Magnetic moments of Li3Fe2NiO6 (C2/m)

The starting structure is Materials Project mp-757135.

Method
VASP relaxed the atoms and the lattice in PBE+U, with PBE PAW potentials (Li_sv, O, Fe_pv, Ni_pv), a 520 eV cutoff, Gaussian smearing of 0.05 eV, U = 5.3 eV on Fe d, U = 6.2 eV on Ni d and 8×4×8 k-points along the computed cell's own vectors. r2SCAN was run once at that geometry, with no U, from the same starting spins. The spins are collinear and spin–orbit coupling is left out, so no moment has an orbital part. An atom's moment is the part within a sphere round it, so the atoms' moments needn't add up to the cell's. In a test, such moments on V to Ni lay typically 0.2 to 0.4 μB from measured ordered moments. In a test, a search of spin orders like the one below ended with antiparallel spins for three in four known antiferromagnets, and with parallel ones for seven in eight ferromagnets.

Computing times, on virtual CPUs of a shared Intel Xeon server
Method | k-points | Work | Runs | Total CPU time
PBE+U (VASP) | 8×4×8 | 1 cell of 12 atoms, relaxed | 18 | 22 h
r2SCAN (VASP) | 8×4×8 | 1 cell of 12 atoms, fixed geometry | 1 | 37 min
A total includes any relaxation, mostly from another method's geometry, and further runs for band edges, spin states, other properties or references, whose cells and meshes can differ.

In a metal, r2SCAN tends to overstate moments. The PBE+U formation energy is against the pure elements, each relaxed by the same method but with no U on Fe or Ni. It includes the fitted corrections of Wang et al. (2021) that the Materials Project uses: −0.687 eV for each O, −2.256 eV for each Fe and −2.541 eV for each Ni. In a test on known compounds, such values lay typically 0.05 eV per atom from measured enthalpies, and over 0.18 in one case of ten. It doesn't show whether the crystal is stable against other compounds.

Structure
The crystal is monoclinic (C2/m). Its 12-atom cell in fractional coordinates:
a, b, c = 2.941, 5.93, 6.672 Å; α, β, γ = 103.49°, 102.73°, 90°
Li 0.5 0.5 0
Li 0.8351 0.1641 0.6703
Li 0.1649 0.8359 0.3297
O 0.3337 0.9039 0.6674
O 0.6707 0.569 0.3414
O 0.6663 0.0961 0.3326
O 0.0064 0.2383 0.0127
O 0.9936 0.7617 0.9873
O 0.3293 0.431 0.6586
Fe 0.834 0.6732 0.6681
Fe 0.166 0.3268 0.3319
Ni 0.5 0 0

Spin moments in μB, in the same order of atoms:
PBE+U: 0.00 0.01 0.01 0.18 0.19 0.18 −0.02 −0.02 0.19 4.23 4.23 1.59
r2SCAN: 0.00 0.00 0.00 0.29 0.28 0.29 0.10 0.10 0.28 4.02 4.02 1.29

Results
Property | Method and value
Net spin moment of the 12-atom cell | PBE+U gives 11.00 μB, r2SCAN gives 11.00 μB
Formation energy | PBE+U gives −1.805 eV/atom
Volume | PBE+U gives 9.19 Å³ per atom

In PBE+U the state given has parallel spins, and no gap or one of under 0.1 eV. Its spins started with sizes of 5 μB on Fe and 3 μB on Ni. The crystal was first relaxed from a start with parallel spins, and two other patterns of signs were then tried at that geometry. The first state is the one given. The nearest other had antiparallel spins that cancel, and lay 7 meV per atom of Fe or Ni above it. So small a difference leaves the true order open. The relaxation kept the symmetry of the atoms and their starting spins. Any distortions of under 0.02 Å were then averaged out.